Crystal record: Ag2Bi2ZrO4Se2 (I4/mmm)

This crystal was modelled from Cu2Bi2ZrO4Se2 (I4/mmm) by replacing Cu by Ag.

Method
VASP relaxed the cell in r2SCAN+D3(BJ), with PBE PAW potentials (O, Se, Zr_sv, Ag, Bi_d), a 520 eV cutoff, Gaussian smearing of 0.02 eV. That geometry also served for the hybrid HSE06+D3(BJ) (VASP). A copy was also relaxed with rev-vdW-DF2 (VASP).

Computing times, on virtual CPUs of a shared Intel Xeon server
Method | k-points | One run
r2SCAN+D3(BJ) (VASP) | 6×6×6 | 2.8 min on 4 CPUs
rev-vdW-DF2 (VASP) | 6×6×6 | 2.7 min on 2 CPUs
r2SCAN+rVV10 (VASP) | 6×6×6 | 8.2 min on 4 CPUs
HLE17 (VASP) | 6×6×6 | 7.8 min on 2 CPUs
SCAN0 (VASP) | 4×4×4 | 20 min on 16 CPUs
HSE06+D3(BJ) (VASP) | 4×4×4 | 25 min on 16 CPUs
One run is the wall time to compute the 11-atom cell from scratch, at fixed geometry with those k-points, plus any analysis of its bands, orbitals and charges, which differs between methods. Semilocal runs correct the energies, forces and stresses of HSE06+D3(BJ) (VASP) for a coarse k-mesh, and a single run's time leaves them out.

A machine-learned potential finds that this structure, once disturbed, distorts and gains at least 20 meV per atom. Spin-orbit coupling is left out of the properties listed below, though the crystal holds Bi. The HSE06+D3(BJ) k-mesh is coarse, which can put its gap about 0.05 eV off.

Properties
Property | Method and value
Band gap (eV) | r2SCAN+D3(BJ) gives 0.95, HSE06+D3(BJ) gives 1.38, rev-vdW-DF2 gives 0.62
Formation energy (eV/atom) | r2SCAN+D3(BJ) gives −1.521, rev-vdW-DF2 gives −1.459
Volume per atom (Å³) | r2SCAN+D3(BJ) gives 16.37, rev-vdW-DF2 gives 16.64
Harmonic-mean electron mass (m_e) | r2SCAN+D3(BJ) gives 0.251, rev-vdW-DF2 gives 0.231

In r2SCAN+D3(BJ) the gap is indirect. SCAN0 typically makes a semiconductor's gap 0.7 eV too wide. The hybrid SCAN0 in the program VASP disagrees on the band gap, giving 2.21 eV.

Structure
The crystal is tetragonal (I4/mmm). Its primitive cell in extended XYZ format, in Å:
11
Lattice="0 -3.8176 0 -3.8176 0 0 1.9088 -1.9088 -12.359" pbc="T T T"
O -1.909 -3.818 -11.124
O 0 -1.909 -1.235
O 0 -1.909 -11.124
O -1.909 -3.818 -1.235
Ag -1.909 -3.818 -6.179
Ag 0 -1.909 -6.179
Se -1.909 -1.909 -8.174
Se 0 -3.818 -4.185
Zr 0 0 0
Bi -1.909 -1.909 -2.535
Bi 0 -3.818 -9.824